Relaxed structures from a DFT study of interstitial C in MgO (Fm-3m); neutral

They can include metastable forms, forms that only their symmetry keeps from distorting, and reference structures, such as a clean host or a free molecule. Many lattices were held, and may come from another functional.

A supercell with the defect (1 C, 32 Mg and 32 O atoms, net moment 2 μB), relaxed in r2SCAN:
65
Lattice="0 8.3859 0 -8.3859 0 0 0 0 8.3859" pbc="T T T"
O -4.189 2.095 0.003
Mg -2.103 2.079 0.006
O -6.292 4.198 0.003
Mg -4.198 4.189 0.01
O -2.104 4.177 0.007
Mg -0.005 4.184 0.039
Mg -6.308 6.283 0.006
O -4.21 6.283 0.007
Mg -2.11 6.277 0.013
Mg -4.203 8.382 0.039
O -0.015 6.224 0.066
O -2.163 8.372 0.066
Mg -0.032 8.354 0.162
Mg -6.254 0.003 2.084
Mg -8.384 2.133 2.084
O -6.285 2.102 2.08
Mg -4.194 2.104 2.096
O -2.1 2.095 2.091
Mg -6.283 4.193 2.096
O -4.195 4.192 2.097
Mg -2.107 4.189 2.101
O -0.003 4.198 2.092
O -6.292 6.287 2.091
Mg -4.198 6.28 2.101
O -2.104 6.283 2.113
Mg -0.005 6.25 2.106
O -4.189 8.384 2.092
Mg -2.136 8.382 2.105
O -0.005 8.381 2.095
Mg -0.009 8.378 4.029
O -0.014 2.187 4.103
O -6.2 8.372 4.103
Mg -4.182 0.003 4.157
O -2.095 0.001 4.192
Mg -6.295 2.092 4.198
O -4.177 2.102 4.188
Mg -2.082 2.105 4.185
Mg -8.384 4.205 4.157
O -6.285 4.21 4.188
Mg -4.194 4.193 4.186
O -2.1 4.198 4.195
Mg -6.282 6.305 4.185
O -4.189 6.287 4.195
Mg -2.104 6.284 4.211
O 0 6.292 4.192
O -7.879 0.508 5.781
Mg -4.181 2.133 6.286
O -2.095 2.098 6.289
O -6.2 2.187 6.303
Mg -0.008 2.26 6.297
Mg -6.254 4.205 6.286
O -4.189 4.198 6.291
Mg -2.136 4.185 6.294
O -0.005 4.194 6.294
Mg -0.032 6.127 6.321
O -2.163 6.224 6.303
O -6.289 6.292 6.289
Mg -4.203 6.25 6.294
Mg -6.126 8.379 6.297
O -4.193 8.382 6.294
Mg -2.259 8.354 6.321
C -0.239 8.147 6.528
O -6.289 0.001 8.383
Mg -6.282 2.105 8.371
O 0 2.098 8.384

A supercell with the defect (1 C, 108 Mg and 108 O atoms, net moment 2 μB), relaxed in r2SCAN:
217
Lattice="0 12.5789 0 -12.5789 0 0 0 0 12.5789" pbc="T T T"
O -10.476 0.002 0.002
Mg -8.368 0.002 0.02
O -12.577 2.103 0.002
O -8.371 2.099 0.008
Mg -6.289 2.102 0.005
O -4.201 2.098 0.001
Mg -2.099 2.08 0.003
Mg -12.577 4.211 0.02
O -10.48 4.208 0.008
Mg -8.381 4.199 0.002
O -6.287 4.196 0.003
Mg -4.196 4.191 0.006
O -2.098 4.191 0.001
Mg -10.477 6.29 0.005
O -8.384 6.292 0.003
Mg -6.292 6.288 0.004
O -4.199 6.283 0.005
Mg -2.105 6.283 0.009
O -0.003 6.286 0.011
O -10.482 8.379 0.001
Mg -8.388 8.383 0.006
O -6.297 8.38 0.005
Mg -4.204 8.376 0.01
O -2.11 8.364 0.014
Mg -0.008 8.353 0.037
Mg -10.499 10.48 0.003
O -8.389 10.482 0.001
Mg -6.297 10.474 0.009
O -4.215 10.469 0.014
Mg -2.113 10.465 0.017
O -6.294 12.577 0.011
Mg -4.226 12.571 0.038
O -0.014 10.402 0.081
O -2.177 12.565 0.081
Mg -0.033 12.546 0.183
Mg -10.465 0.001 2.11
O -8.382 0 2.101
Mg -6.294 -0.001 2.108
O -10.482 2.097 2.094
Mg -8.382 2.103 2.096
O -6.289 2.099 2.099
Mg -4.198 2.099 2.101
O -2.098 2.098 2.104
Mg 0 2.114 2.11
Mg -10.476 4.197 2.096
O -8.383 4.196 2.096
Mg -6.29 4.194 2.098
O -4.195 4.192 2.098
Mg -2.103 4.191 2.099
O -0.001 4.197 2.101
O -10.48 6.29 2.099
Mg -8.385 6.29 2.098
O -6.291 6.288 2.099
Mg -4.198 6.286 2.101
O -2.102 6.283 2.102
Mg -0.001 6.285 2.108
Mg -10.481 8.381 2.101
O -8.388 8.384 2.098
Mg -6.294 8.382 2.101
O -4.201 8.378 2.104
Mg -2.107 8.375 2.107
O -0.003 8.362 2.121
Mg -0.008 10.445 2.13
O -10.482 10.481 2.104
Mg -8.388 10.477 2.099
O -6.297 10.477 2.102
Mg -4.204 10.473 2.107
O -2.11 10.469 2.119
O -4.217 12.576 2.121
Mg -2.133 12.572 2.13
O -0.005 12.574 2.146
O -10.473 0.001 4.187
Mg -8.374 0.001 4.189
O -6.289 0 4.192
Mg -4.205 -0.001 4.197
Mg 0 0 4.193
Mg -10.475 2.104 4.188
O -8.38 2.102 4.186
Mg -6.288 2.101 4.192
O -4.196 2.099 4.192
Mg -2.102 2.102 4.192
O 0.001 2.106 4.187
O -10.478 4.199 4.186
Mg -8.382 4.197 4.19
O -6.288 4.196 4.191
Mg -4.195 4.194 4.193
O -2.1 4.195 4.191
Mg 0.001 4.205 4.189
Mg -10.478 6.291 4.192
O -8.384 6.291 4.191
Mg -6.29 6.289 4.193
O -4.196 6.288 4.194
Mg -2.101 6.287 4.195
O -0.001 6.291 4.192
O -10.48 8.383 4.192
Mg -8.385 8.384 4.193
O -6.291 8.383 4.194
Mg -4.198 8.381 4.197
O -2.102 8.38 4.2
Mg -0.001 8.374 4.197
Mg -10.477 10.477 4.192
O -8.384 10.479 4.19
Mg -6.292 10.478 4.195
O -4.199 10.477 4.2
Mg -2.105 10.474 4.2
O -0.003 10.472 4.197
O -2.108 12.577 4.197
O 0 0 6.24
Mg -10.446 0.005 6.258
O -8.357 0.001 6.26
Mg -6.285 0.001 6.278
O -4.198 -0.001 6.285
Mg -2.117 0.002 6.272
Mg -12.575 2.133 6.258
O -10.471 2.108 6.268
Mg -8.379 2.104 6.283
O -6.282 2.102 6.284
Mg -4.193 2.103 6.286
O -2.105 2.099 6.275
Mg -10.475 4.2 6.283
O -8.379 4.2 6.283
Mg -6.287 4.197 6.286
O -4.193 4.196 6.287
Mg -2.099 4.198 6.284
O 0.001 4.222 6.26
O -10.478 6.297 6.284
Mg -8.382 6.292 6.286
O -6.288 6.291 6.287
Mg -4.195 6.289 6.288
O -2.1 6.292 6.287
Mg 0.001 6.294 6.278
Mg -10.476 8.386 6.285
O -8.383 8.386 6.286
Mg -6.29 8.384 6.288
O -4.195 8.384 6.291
Mg -2.103 8.383 6.291
O -0.001 8.381 6.285
Mg -12.577 10.462 6.272
O -10.48 10.475 6.275
Mg -8.381 10.48 6.284
O -6.287 10.479 6.287
Mg -4.196 10.476 6.291
O -2.098 10.482 6.292
Mg 0 0 8.205
Mg -8.355 0.005 8.349
O -0.011 2.195 8.287
Mg -12.575 4.224 8.349
O -10.384 12.568 8.287
O -6.284 0.001 8.377
Mg -4.206 0 8.368
O -2.099 0.002 8.379
Mg -10.48 2.099 8.383
O -8.365 2.108 8.375
Mg -6.284 2.104 8.378
O -4.191 2.097 8.385
Mg -2.083 2.104 8.378
O -10.471 4.214 8.375
Mg -8.379 4.2 8.378
O -6.282 4.199 8.381
Mg -4.193 4.197 8.379
O -2.104 4.207 8.383
Mg -10.475 6.295 8.378
O -8.38 6.297 8.381
Mg -6.288 6.291 8.381
O -4.196 6.29 8.383
Mg -2.102 6.29 8.38
O 0 6.295 8.377
O -10.482 8.388 8.385
Mg -8.382 8.386 8.379
O -6.289 8.383 8.383
Mg -4.198 8.381 8.384
O -2.098 8.378 8.385
Mg 0 8.373 8.368
O -12.578 10.48 8.379
Mg -10.475 10.496 8.378
O -8.371 10.475 8.383
Mg -6.289 10.477 8.38
O -4.201 10.481 8.385
Mg -2.1 10.48 8.402
O -12.078 0.501 9.981
Mg -10.302 0 10.482
O -8.337 0.001 10.482
Mg -6.29 0 10.482
Mg -8.355 2.133 10.478
O -6.283 2.106 10.482
Mg -4.206 2.114 10.482
O -2.099 2.103 10.481
O -10.384 2.195 10.493
Mg 0 2.277 10.482
Mg -10.446 4.224 10.478
O -8.357 4.222 10.481
Mg -6.285 4.205 10.481
O -4.198 4.197 10.483
Mg -2.117 4.211 10.481
O 0 4.242 10.482
O -10.473 6.296 10.482
Mg -8.375 6.294 10.481
O -6.289 6.291 10.483
Mg -4.205 6.285 10.483
O -2.108 6.285 10.485
Mg 0 6.289 10.482
O -0.005 8.337 10.487
Mg -10.465 8.373 10.482
O -8.382 8.382 10.483
Mg -6.294 8.374 10.483
O -4.217 8.362 10.485
Mg -2.134 8.352 10.49
Mg -0.033 10.3 10.516
Mg -4.226 10.445 10.49
O -2.177 10.402 10.497
O -10.476 10.48 10.481
Mg -8.368 10.463 10.48
O -6.294 10.472 10.485
Mg -2.279 12.545 10.516
O -4.242 12.574 10.487
C -0.247 12.331 10.73
Mg -10.475 2.105 12.566

A supercell with the defect (1 C, 32 Mg and 32 O atoms, net moment 2 μB), relaxed in HSE06 with r2SCAN's correction to the forces for the k-mesh:
65
Lattice="0 8.3936 0 -8.3936 0 0 0 0 8.3936" pbc="T T T"
O -4.193 2.097 0.003
Mg -2.104 2.081 0.005
O -6.298 4.202 0.003
Mg -4.202 4.193 0.01
O -2.106 4.18 0.007
Mg -0.005 4.188 0.041
Mg -6.314 6.29 0.005
O -4.214 6.289 0.007
Mg -2.111 6.283 0.012
Mg -4.206 8.39 0.041
O -0.015 6.228 0.067
O -2.166 8.38 0.067
Mg -0.032 8.362 0.164
Mg -6.258 0.003 2.088
Mg -8.391 2.136 2.088
O -6.291 2.104 2.082
Mg -4.197 2.106 2.098
O -2.102 2.097 2.094
Mg -6.288 4.198 2.098
O -4.198 4.196 2.099
Mg -2.109 4.193 2.103
O -0.002 4.201 2.094
O -6.298 6.293 2.094
Mg -4.202 6.286 2.103
O -2.106 6.289 2.115
Mg -0.005 6.255 2.107
O -4.194 8.392 2.094
Mg -2.14 8.39 2.107
O -0.004 8.39 2.098
Mg -0.007 8.388 4.031
O -0.013 2.187 4.108
O -6.208 8.382 4.109
Mg -4.187 0.003 4.159
O -2.097 0.001 4.195
Mg -6.299 2.095 4.2
O -4.181 2.104 4.191
Mg -2.084 2.106 4.189
Mg -8.391 4.208 4.159
O -6.291 4.213 4.191
Mg -4.197 4.198 4.189
O -2.102 4.202 4.198
Mg -6.288 6.31 4.189
O -4.193 6.293 4.198
Mg -2.104 6.29 4.214
O 0 6.298 4.195
O -7.892 0.502 5.794
Mg -4.187 2.136 6.292
O -2.097 2.1 6.294
O -6.207 2.187 6.307
Mg -0.007 2.265 6.301
Mg -6.258 4.208 6.292
O -4.194 4.201 6.297
Mg -2.14 4.188 6.299
O -0.004 4.198 6.299
Mg -0.032 6.131 6.326
O -2.166 6.228 6.309
O -6.294 6.298 6.294
Mg -4.206 6.255 6.299
Mg -6.13 8.388 6.301
O -4.197 8.39 6.299
Mg -2.263 8.363 6.326
C -0.241 8.153 6.534
O -6.295 0.001 8.391
Mg -6.288 2.106 8.379
O 0 2.1 8.391

A supercell with the defect (1 C, 32 Mg and 32 O atoms, net moment 2 μB), relaxed in PBEsol with r2SCAN's correction to the forces for the k-mesh:
65
Lattice="0 8.4158 0 -8.4158 0 0 0 0 8.4158" pbc="T T T"
O -4.204 2.102 0.003
Mg -2.11 2.086 0.006
O -6.315 4.213 0.003
Mg -4.213 4.203 0.01
O -2.112 4.192 0.007
Mg -0.005 4.201 0.04
Mg -6.331 6.306 0.006
O -4.225 6.305 0.007
Mg -2.117 6.3 0.012
Mg -4.216 8.412 0.04
O -0.015 6.248 0.064
O -2.169 8.401 0.064
Mg -0.031 8.386 0.158
Mg -6.276 0.002 2.093
Mg -8.414 2.14 2.093
O -6.309 2.108 2.089
Mg -4.209 2.111 2.104
O -2.108 2.102 2.099
Mg -6.306 4.208 2.104
O -4.21 4.207 2.105
Mg -2.115 4.203 2.109
O -0.003 4.212 2.1
O -6.315 6.309 2.099
Mg -4.213 6.302 2.108
O -2.112 6.305 2.12
Mg -0.005 6.272 2.111
O -4.205 8.414 2.1
Mg -2.145 8.412 2.111
O -0.005 8.412 2.101
Mg -0.014 8.403 4.041
O -0.017 2.192 4.12
O -6.225 8.4 4.12
Mg -4.198 0.002 4.172
O -2.104 0.001 4.205
Mg -6.32 2.097 4.215
O -4.194 2.108 4.204
Mg -2.091 2.112 4.2
Mg -8.414 4.219 4.172
O -6.309 4.223 4.204
Mg -4.209 4.208 4.201
O -2.108 4.213 4.21
Mg -6.305 6.326 4.2
O -4.204 6.309 4.21
Mg -2.11 6.306 4.226
O 0 6.313 4.205
O -7.9 0.517 5.795
Mg -4.198 2.14 6.31
O -2.104 2.107 6.311
O -6.225 2.192 6.327
Mg -0.014 2.27 6.325
Mg -6.276 4.219 6.31
O -4.205 4.212 6.314
Mg -2.145 4.201 6.316
O -0.005 4.211 6.316
O -2.169 6.248 6.326
Mg -0.031 6.154 6.342
O -6.31 6.313 6.311
Mg -4.216 6.272 6.316
Mg -6.146 8.403 6.325
O -4.206 8.412 6.316
Mg -2.262 8.386 6.342
C -0.233 8.184 6.544
O -6.31 0.001 8.415
Mg -6.305 2.112 8.402
O 0 2.107 8.415
